Mn3Bi (Cmcm)

This crystal was derived from Mn3As (Cmcm) by replacing As by Bi.

Method
The geometry is from r2SCAN (VASP, 500 eV cutoff) under symmetry constraints. Values from PBEsol (VASP) and the machine-learned potential MACE-MPA-0 follow a separate relaxation.

Computing times, on virtual CPUs of a shared Intel Xeon server
Method | k-points | One run
r2SCAN (VASP) | 10×11×10 | not given
PBEsol (VASP) | 10×11×10 | not given
MS-PBEl (VASP) | 10×11×10 | not given
MACE-MPA-0 | n/a | under 1 s on 1 CPU
PBEsol+DMFT (w2dynamics) | 8×8×8 | 14 min on 16 CPUs
One run is the wall time to compute the 8-atom cell from scratch, at fixed geometry with those k-points, plus any analysis of its bands, orbitals and charges, which differs between methods. DMFT's k-points and times are for primitive cells, which can have fewer atoms, and one run covers its bands and all the iterations of its loop.

r2SCAN tends to overstate a metal's moments. The formation energy's elemental references include antiferromagnetic fcc Mn. The density of states is a broadened average over interpolated bands, and can be 20% or more from the value at the Fermi level itself. The spins were started parallel, and another order may lie lower.

Properties
Property | r2SCAN | PBEsol | MACE-MPA-0
Formation energy (eV/atom) | 0.066 | 0.207 | 0.203
Spin moment per atom (μB) | 3.00 | 1.02 | n/a
Volume per atom (Å³) | 19.48 | 15.07 | 16.77
Bulk modulus (GPa) | n/a | n/a | 47
Density of states at E_F (states/eV per atom) | 0.41 | 0.96 | n/a

It has no band gap in r2SCAN, and the states at the Fermi level are mainly Mn d. Dynamical mean-field theory (PBEsol+DMFT in w2dynamics; U = 6 eV and J = 0.76 eV on Mn d) describes the paramagnet at 600 K. Such results depend on U and J. The paramagnet is a bad metal, in which d electrons of Mn scatter too strongly to form quasiparticles, so it has no mass enhancement. It has unscreened d moments of up to 3.8 μB.

Stability
At 0 K, MACE-MPA-0 finds no imaginary vibration in a supercell of 32 atoms. In r2SCAN it is unstable against its elements.

Structure
The crystal is orthorhombic (Cmcm). Its primitive cell in POSCAR format:
Mn3Bi
1.0
4.1672 0 0
0 0 4.1713
2.0836 -8.965 0
Mn Bi
6 2
Direct
0.0467 0.75 0.9066
0.9533 0.25 0.0934
0.4486 0.75 0.1028
0.5514 0.25 0.8972
0.8362 0.75 0.3276
0.1638 0.25 0.6724
0.6706 0.75 0.6588
0.3294 0.25 0.3412